Crystal record: Sc2HfO5 (C2/c)

This crystal was built from Lu2TiO5 (C2/c) by replacing Ti by Hf, then replacing Lu by Sc.

We optimised the atoms and lattice with plane-wave r2SCAN in our DFT code, keeping the symmetry. We then ran the hybrid HSE06 (our DFT code) on the result. For comparison we relaxed it with PBEsol (our DFT code).

Computing times, on virtual CPUs of a shared AMD EPYC server
Method | k-points | One run
r2SCAN (our DFT code) | 5×5×4 | 81 s on 1 CPU
PBEsol (our DFT code) | 5×5×4 | 41 s on 1 CPU
r2SCAN+D3(BJ)-ATM (our DFT code) | 5×5×4 | 41 s on 1 CPU
HSE06 (our DFT code) | 3×3×2 | 52 s on 1 CPU
PBE0+SOC (our DFT code) | 3×3×2 | 2.5 min on 4 CPUs
HSE06+BSE (VASP) | 5×5×3 | not given
One run is the wall time to compute the 16-atom cell from scratch, at fixed geometry with those k-points, plus any analysis of its bands, orbitals and charges, which differs between methods. The time of a method with +BSE in its name includes its semilocal bands and screening, but not the run whose gap it borrows.

The crystal is monoclinic (C2/c). Its primitive cell in extended XYZ format, in Å:
16
Lattice="5.3822 -2.6739 0.0447 5.3822 2.6739 0.0447 -2.7725 0 6.8373" pbc="T T T"
O 4.689 -1.632 1.754
O 3.303 1.632 5.173
O 3.592 -0.87 6.534
O 4.4 0.87 0.393
O 3.014 -0.87 3.811
O 4.978 0.87 3.115
O 0.172 0.829 4.493
O 7.82 -0.829 2.433
O 6.433 0.829 5.852
O 1.558 -0.829 1.075
Hf 0 0 0
Hf -1.386 0 3.419
Sc 6.198 0.02 1.627
Sc 1.794 -0.02 5.3
Sc 3.18 0.02 1.881
Sc 4.812 -0.02 5.045

Hf has 6 O at 2.07 to 2.12 Å; Sc has 6 O at 2.00 to 2.34 Å.

Property | r2SCAN | HSE06 | PBEsol
Band gap (eV) | 4.64 | 5.83 | 4.07
Formation energy (eV/atom) | −3.796 | n/a | −3.561
Volume per atom (Å³) | 12.34 | n/a | 12.21
Mean static permittivity | 19.7 | n/a | 21.1
Bulk modulus (GPa) | n/a | n/a | 181
Mean electronic permittivity | 4.26 | n/a | 4.65

In r2SCAN the gap is indirect; the valence edge is mainly O p; the conduction edge is mainly Sc d and Hf d. Excitons were added by the Bethe-Salpeter equation (HSE06+BSE, in VASP), on PBEsol bands moved rigidly to the gap of HSE06. In tests, such excitons' binding energies lay up to 35% above those of published calculations. The ions are held still. In a polar crystal their screening weakens the real binding, at times severalfold if it is well under 1 eV. The equation's k-mesh and limited bands can put its refractive index 5% off, or 10% near the absorption edge. HSE06's gap is often 1 to 3 eV too narrow in a wide-gap crystal, and about 1 eV in a thin film, which puts the excitons too low by as much, and an index up to 15% too high. In HSE06+BSE, the lowest direct exciton's binding energy is 0.66 eV, the lowest bright exciton's energy is 5.43 eV and the mean refractive index at 589 nm is 2.13. The binding energy counts from the smallest direct gap, and that exciton is dark or weak.

At 0 K, r2SCAN finds no imaginary vibration at the zone centre.